Relaxed structures: Ta4W5

In Ta4W5, every Ta atom was replaced by Al or Ti. Each began in the structure of Ta4W5, and the atoms and the lattice relaxed within its symmetry.

Ta4W5 (I4/mmm), relaxed in PBEsol (our DFT code):
{"group": "I4/mmm", "cell": {"a": 9.622, "c": 3.192}, "sites": [["Ta", "8i", 0, 0.3279, 0], ["W", "2a", 0, 0, 0], ["W", "8h", 0.1663, 0.1663, 0.5]]}

Ta4W5 (I4/mmm), relaxed in optPBE-vdW (VASP):
{"group": "I4/mmm", "cell": {"a": 9.742, "c": 3.232}, "sites": [["Ta", "8i", 0, 0.3277, 0], ["W", "2a", 0, 0, 0], ["W", "8h", 0.1663, 0.1663, 0.5]]}

Ta4W5 (I4/mmm), relaxed in LDA (VASP):
{"group": "I4/mmm", "cell": {"a": 9.566, "c": 3.171}, "sites": [["Ta", "8i", 0, 0.328, 0], ["W", "2a", 0, 0, 0], ["W", "8h", 0.1662, 0.1662, 0.5]]}

Ta4W5 (I4/mmm), relaxed in r2SCAN+SOC (our DFT code):
{"group": "I4/mmm", "cell": {"a": 9.677, "c": 3.209}, "sites": [["Ta", "8i", 0, 0.3272, 0], ["W", "2a", 0, 0, 0], ["W", "8h", 0.1663, 0.1663, 0.5]]}

Ta4W5 (I4/mmm), relaxed in HSE06 (our DFT code):
{"group": "I4/mmm", "cell": {"a": 9.676, "c": 3.202}, "sites": [["Ta", "8i", 0, 0.3265, 0], ["W", "2a", 0, 0, 0], ["W", "8h", 0.1664, 0.1664, 0.5]]}

Ta4W5 (I4/mmm), relaxed in HISS (our DFT code):
{"group": "I4/mmm", "cell": {"a": 9.674, "c": 3.193}, "sites": [["Ta", "8i", 0, 0.3258, 0], ["W", "2a", 0, 0, 0], ["W", "8h", 0.1665, 0.1665, 0.5]]}

Ta4W5 (I4/mmm), relaxed in rev-vdW-DF2 (CP2K):
{"group": "I4/mmm", "cell": {"a": 9.67, "c": 3.208}, "sites": [["Ta", "8i", 0, 0.3277, 0], ["W", "2a", 0, 0, 0], ["W", "8h", 0.1663, 0.1663, 0.5]]}

Al4W5 (I4/mmm), unstable to distortion according to a learned potential, relaxed in PBEsol (our DFT code):
{"group": "I4/mmm", "cell": {"a": 9.172, "c": 3.29}, "sites": [["Al", "8i", 0, 0.3248, 0], ["W", "2a", 0, 0, 0], ["W", "8h", 0.17, 0.17, 0.5]]}

Al4W5 (I4/mmm), unstable to distortion according to a learned potential, relaxed in r2SCAN+SOC (our DFT code):
{"group": "I4/mmm", "cell": {"a": 9.199, "c": 3.297}, "sites": [["Al", "8i", 0, 0.3255, 0], ["W", "2a", 0, 0, 0], ["W", "8h", 0.1702, 0.1702, 0.5]]}

Al4W5 (I4/mmm), unstable to distortion according to a learned potential, relaxed in HISS (our DFT code):
{"group": "I4/mmm", "cell": {"a": 9.194, "c": 3.268}, "sites": [["Al", "8i", 0, 0.3239, 0], ["W", "2a", 0, 0, 0], ["W", "8h", 0.171, 0.171, 0.5]]}

Ti4W5 (I4/mmm), relaxed in PBEsol (our DFT code):
{"group": "I4/mmm", "cell": {"a": 9.516, "c": 3.139}, "sites": [["Ti", "8i", 0, 0.3245, 0], ["W", "2a", 0, 0, 0], ["W", "8h", 0.1684, 0.1684, 0.5]]}

Ti4W5 (I4/mmm), relaxed in optPBE-vdW (VASP):
{"group": "I4/mmm", "cell": {"a": 9.63, "c": 3.179}, "sites": [["Ti", "8i", 0, 0.3247, 0], ["W", "2a", 0, 0, 0], ["W", "8h", 0.1685, 0.1685, 0.5]]}

Ti4W5 (I4/mmm), relaxed in LDA (VASP):
{"group": "I4/mmm", "cell": {"a": 9.436, "c": 3.116}, "sites": [["Ti", "8i", 0, 0.3252, 0], ["W", "2a", 0, 0, 0], ["W", "8h", 0.1684, 0.1684, 0.5]]}

Ti4W5 (I4/mmm), relaxed in r2SCAN+SOC (our DFT code):
{"group": "I4/mmm", "cell": {"a": 9.583, "c": 3.162}, "sites": [["Ti", "8i", 0, 0.324, 0], ["W", "2a", 0, 0, 0], ["W", "8h", 0.1686, 0.1686, 0.5]]}

Ti4W5 (I4/mmm), relaxed in HSE06 (our DFT code):
{"group": "I4/mmm", "cell": {"a": 9.588, "c": 3.154}, "sites": [["Ti", "8i", 0, 0.3216, 0], ["W", "2a", 0, 0, 0], ["W", "8h", 0.1689, 0.1689, 0.5]]}

Ti4W5 (I4/mmm), relaxed in HISS (our DFT code):
{"group": "I4/mmm", "cell": {"a": 9.568, "c": 3.152}, "sites": [["Ti", "8i", 0, 0.3221, 0], ["W", "2a", 0, 0, 0], ["W", "8h", 0.1692, 0.1692, 0.5]]}

Ti4W5 (I4/mmm), relaxed in rev-vdW-DF2 (CP2K):
{"group": "I4/mmm", "cell": {"a": 9.572, "c": 3.156}, "sites": [["Ti", "8i", 0, 0.3247, 0], ["W", "2a", 0, 0, 0], ["W", "8h", 0.1684, 0.1684, 0.5]]}
